Computed properties of Ba3Mg2Bi3 (P-4m2)

This crystal was derived from Ba3Ca2Bi3 (P-4m2; itself made from CaBi3 by substitution) by replacing Ca by La, then replacing La by Mg.

We optimised the atoms and lattice with plane-wave PBE in VASP, keeping the symmetry. For comparison we relaxed it with the machine-learned potential PET-OMAD-S.

Computing times, on virtual CPUs of a shared server
Method | k-points | One run
PBE (VASP) | 8×8×3 | 3.7 min on 2 CPUs
MS2 (VASP) | 8×8×3 | 5.3 min on 4 CPUs
PET-OMAD-S | n/a | under 1 s on 1 CPU
One run is the wall time to compute the 8-atom cell from scratch, at fixed geometry with those k-points, plus any analysis of its bands, orbitals and charges, which differs between methods.

A machine-learned potential finds that this structure, once disturbed, distorts and gains at least 153 meV per atom. The density of states is a broadened average over interpolated bands, and can be 20% or more from the value at the Fermi level itself.

{"space_group": "P-4m2 (No. 115)", "abc_angstrom": [4.961, 4.961, 13.042], "angles": [90, 90, 90], "sites": [["Mg", "1b", 0.5, 0.5, 0], ["Mg", "1c", 0.5, 0.5, 0.5], ["Ba", "2g", 0, 0.5, 0.2168], ["Ba", "1d", 0, 0, 0.5], ["Bi", "1a", 0, 0, 0], ["Bi", "2g", 0.5, 0, 0.3285]]}

Property | PBE | PET-OMAD-S
Formation energy (eV/atom) | −0.464 | −0.499
Volume per atom (Å³) | 40.12 | 37.77
Density of states at E_F (states/eV per atom) | 0.39 | n/a

It has no band gap in PBE, and the states at the Fermi level are mainly Ba d and Bi p.

At 0 K, PET-OMAD-S finds it unstable, with imaginary vibration at the zone centre (down to 37i cm⁻¹).